Relaxed structures: HfTi2NbN4

In HfTi2NbN4, one N atom in 16 (next to 2 Hf, 2 Nb and 2 Ti) was replaced by B, S or Se. All runs used one cell of 32 atoms, in which the atoms and the lattice relaxed.

HfTi2NbN4 (Cmmm), relaxed in PBEsol:
{"group": "Cmmm", "cell": {"a": 6.143, "b": 8.662, "c": 3.071}, "sites": [["Hf", "2d", 0, 0, 0.5], ["N", "4g", 0.25, 0, 0], ["N", "4j", 0, 0.2504, 0.5], ["Nb", "2c", 0, 0.5, 0.5], ["Ti", "4e", 0.25, 0.25, 0]]}

HfTi2NbN4 (Cmmm), relaxed in HSE06:
{"group": "Cmmm", "cell": {"a": 6.154, "b": 8.679, "c": 3.075}, "sites": [["Hf", "2d", 0, 0, 0.5], ["N", "4g", 0.249, 0, 0], ["N", "4j", 0, 0.25, 0.5], ["Nb", "2c", 0, 0.5, 0.5], ["Ti", "4e", 0.25, 0.25, 0]]}

B substituting for N (next to 2 Hf, 2 Nb and 2 Ti) in HfTi2NbN4 (Cmmm), 1 in 16, relaxed in r2SCAN:
{"group": "Imm2", "cell": {"a": 8.728, "b": 12.419, "c": 6.217}, "sites": [["B", "2a", 0, 0, 0.2535], ["Hf", "4d", 0, 0.1249, 0.9978], ["Hf", "4d", 0, 0.3748, 0.9995], ["N", "2a", 0, 0, 0.7475], ["N", "2b", 0, 0.5, 0.2413], ["N", "2b", 0, 0.5, 0.756], ["N", "4d", 0, 0.2517, 0.25], ["N", "4d", 0, 0.2528, 0.7483], ["N", "8e", 0.2491, 0.3739, 0.4984], ["N", "8e", 0.2496, 0.375, 0.0028], ["Nb", "4d", 0, 0.1237, 0.4964], ["Nb", "4d", 0, 0.3815, 0.4981], ["Ti", "4c", 0.2456, 0.5, 0.2545], ["Ti", "4c", 0.2461, 0, 0.2503], ["Ti", "8e", 0.2475, 0.2482, 0.2516]]}

B substituting for N (next to 2 Hf, 2 Nb and 2 Ti) in HfTi2NbN4 (Cmmm), 1 in 16, relaxed in PBEsol:
{"group": "Imm2", "cell": {"a": 8.676, "b": 12.336, "c": 6.171}, "sites": [["B", "2a", 0, 0, 0.255], ["Hf", "4d", 0, 0.1259, 0.9971], ["Hf", "4d", 0, 0.3753, 0.0004], ["N", "2a", 0, 0, 0.747], ["N", "2b", 0, 0.5, 0.247], ["N", "2b", 0, 0.5, 0.7523], ["N", "4d", 0, 0.2511, 0.2507], ["N", "4d", 0, 0.2528, 0.7482], ["N", "8e", 0.2489, 0.3743, 0.4985], ["N", "8e", 0.2498, 0.1251, 0.502], ["Nb", "4d", 0, 0.1252, 0.4994], ["Nb", "4d", 0, 0.3783, 0.4988], ["Ti", "4c", 0.2477, 0.5, 0.2516], ["Ti", "4c", 0.2484, 0, 0.2498], ["Ti", "8e", 0.2492, 0.2486, 0.2511]]}

B substituting for N (next to 2 Hf, 2 Nb and 2 Ti) in HfTi2NbN4 (Cmmm), 1 in 16, relaxed in HSE06:
{"group": "Imm2", "cell": {"a": 8.687, "b": 12.365, "c": 6.191}, "sites": [["B", "2a", 0, 0, 0.2537], ["Hf", "4d", 0, 0.1245, 0.997], ["Hf", "4d", 0, 0.3743, 0.9988], ["N", "2a", 0, 0, 0.7457], ["N", "2b", 0, 0.5, 0.2389], ["N", "2b", 0, 0.5, 0.7558], ["N", "4d", 0, 0.2519, 0.2508], ["N", "4d", 0, 0.2528, 0.7465], ["N", "8e", 0.2487, 0.3736, 0.499], ["N", "8e", 0.2499, 0.1245, 0.5034], ["Nb", "4d", 0, 0.124, 0.4954], ["Nb", "4d", 0, 0.3832, 0.4968], ["Ti", "4c", 0.242, 0.5, 0.2576], ["Ti", "4c", 0.2451, 0, 0.2521], ["Ti", "8e", 0.2455, 0.2485, 0.2515]]}

S substituting for N (next to 2 Hf, 2 Nb and 2 Ti) in HfTi2NbN4 (Cmmm), 1 in 16, relaxed in r2SCAN:
{"group": "Imm2", "cell": {"a": 8.792, "b": 12.548, "c": 6.275}, "sites": [["Hf", "4d", 0, 0.1333, 0.9806], ["Hf", "4d", 0, 0.3767, 0.0128], ["N", "2a", 0, 0, 0.7473], ["N", "2b", 0, 0.5, 0.2563], ["N", "2b", 0, 0.5, 0.7559], ["N", "4d", 0, 0.2515, 0.2485], ["N", "4d", 0, 0.2617, 0.7676], ["N", "8e", 0.2494, 0.1259, 0.9943], ["N", "8e", 0.2497, 0.374, 0.9979], ["Nb", "4d", 0, 0.1437, 0.5229], ["Nb", "4d", 0, 0.372, 0.5082], ["S", "2a", 0, 0, 0.2668], ["Ti", "4c", 0.2251, 0.5, 0.7309], ["Ti", "4c", 0.2366, 0, 0.7459], ["Ti", "8e", 0.241, 0.2507, 0.7426]]}

S substituting for N (next to 2 Hf, 2 Nb and 2 Ti) in HfTi2NbN4 (Cmmm), 1 in 16, relaxed in PBEsol:
{"group": "Imm2", "cell": {"a": 8.726, "b": 12.467, "c": 6.226}, "sites": [["Hf", "4d", 0, 0.1328, 0.981], ["Hf", "4d", 0, 0.3765, 0.01], ["N", "2a", 0, 0, 0.7445], ["N", "2b", 0, 0.5, 0.257], ["N", "2b", 0, 0.5, 0.753], ["N", "4d", 0, 0.2512, 0.2497], ["N", "4d", 0, 0.2612, 0.7633], ["N", "8e", 0.249, 0.1256, 0.4983], ["N", "8e", 0.2498, 0.3741, 0.4952], ["Nb", "4d", 0, 0.1428, 0.522], ["Nb", "4d", 0, 0.3728, 0.5052], ["S", "2a", 0, 0, 0.2672], ["Ti", "4c", 0.2269, 0.5, 0.7321], ["Ti", "4c", 0.2397, 0, 0.7463], ["Ti", "8e", 0.244, 0.2511, 0.7462]]}

S substituting for N (next to 2 Hf, 2 Nb and 2 Ti) in HfTi2NbN4 (Cmmm), 1 in 16, relaxed in HSE06:
{"group": "Imm2", "cell": {"a": 8.76, "b": 12.512, "c": 6.241}, "sites": [["Hf", "4d", 0, 0.1332, 0.9815], ["Hf", "4d", 0, 0.3768, 0.0146], ["N", "2a", 0, 0, 0.7462], ["N", "2b", 0, 0.5, 0.2577], ["N", "2b", 0, 0.5, 0.7589], ["N", "4d", 0, 0.2518, 0.2511], ["N", "4d", 0, 0.262, 0.7685], ["N", "8e", 0.2498, 0.1257, 0.9924], ["N", "8e", 0.25, 0.3734, 0.9969], ["Nb", "4d", 0, 0.1435, 0.525], ["Nb", "4d", 0, 0.3736, 0.5119], ["S", "2a", 0, 0, 0.2685], ["Ti", "4c", 0.2231, 0.5, 0.7299], ["Ti", "4c", 0.2333, 0, 0.7447], ["Ti", "8e", 0.2368, 0.2509, 0.7392]]}

Se substituting for N (next to 2 Hf, 2 Nb and 2 Ti) in HfTi2NbN4 (Cmmm), 1 in 16, relaxed in r2SCAN:
{"group": "Imm2", "cell": {"a": 8.811, "b": 12.618, "c": 6.309}, "sites": [["Hf", "4d", 0, 0.1357, 0.9752], ["Hf", "4d", 0, 0.377, 0.0154], ["N", "2a", 0, 0, 0.7472], ["N", "2b", 0, 0.5, 0.2559], ["N", "2b", 0, 0.5, 0.758], ["N", "4d", 0, 0.2522, 0.2495], ["N", "4d", 0, 0.2652, 0.7683], ["N", "8e", 0.2493, 0.1259, 0.9932], ["N", "8e", 0.2497, 0.3733, 0.9994], ["Nb", "4d", 0, 0.147, 0.5271], ["Nb", "4d", 0, 0.3737, 0.5087], ["Se", "2a", 0, 0, 0.2685], ["Ti", "4c", 0.2215, 0.5, 0.7239], ["Ti", "4c", 0.2351, 0, 0.746], ["Ti", "8e", 0.2407, 0.2512, 0.743]]}

Se substituting for N (next to 2 Hf, 2 Nb and 2 Ti) in HfTi2NbN4 (Cmmm), 1 in 16, relaxed in PBEsol:
{"group": "Imm2", "cell": {"a": 8.747, "b": 12.535, "c": 6.26}, "sites": [["Hf", "4d", 0, 0.1355, 0.9759], ["Hf", "4d", 0, 0.3769, 0.0126], ["N", "2a", 0, 0, 0.7444], ["N", "2b", 0, 0.5, 0.2568], ["N", "2b", 0, 0.5, 0.7545], ["N", "4d", 0, 0.2518, 0.2506], ["N", "4d", 0, 0.2648, 0.7644], ["N", "8e", 0.2487, 0.126, 0.4993], ["N", "8e", 0.25, 0.1259, 0.9941], ["Nb", "4d", 0, 0.1465, 0.5267], ["Nb", "4d", 0, 0.374, 0.5056], ["Se", "2a", 0, 0, 0.269], ["Ti", "4c", 0.2228, 0.5, 0.7253], ["Ti", "4c", 0.2376, 0, 0.7461], ["Ti", "8e", 0.2437, 0.2519, 0.7468]]}

Se substituting for N (next to 2 Hf, 2 Nb and 2 Ti) in HfTi2NbN4 (Cmmm), 1 in 16, relaxed in HSE06:
{"group": "Imm2", "cell": {"a": 8.777, "b": 12.58, "c": 6.277}, "sites": [["Hf", "4d", 0, 0.1355, 0.976], ["Hf", "4d", 0, 0.377, 0.017], ["N", "2a", 0, 0, 0.7454], ["N", "2b", 0, 0.5, 0.257], ["N", "2b", 0, 0.5, 0.7603], ["N", "4d", 0, 0.2524, 0.2516], ["N", "4d", 0, 0.2653, 0.7688], ["N", "8e", 0.2497, 0.1258, 0.9917], ["N", "8e", 0.2499, 0.1274, 0.4988], ["Nb", "4d", 0, 0.1471, 0.5281], ["Nb", "4d", 0, 0.375, 0.5117], ["Se", "2a", 0, 0, 0.2703], ["Ti", "4c", 0.2201, 0.5, 0.7235], ["Ti", "4c", 0.2326, 0, 0.7463], ["Ti", "8e", 0.2372, 0.2514, 0.7398]]}
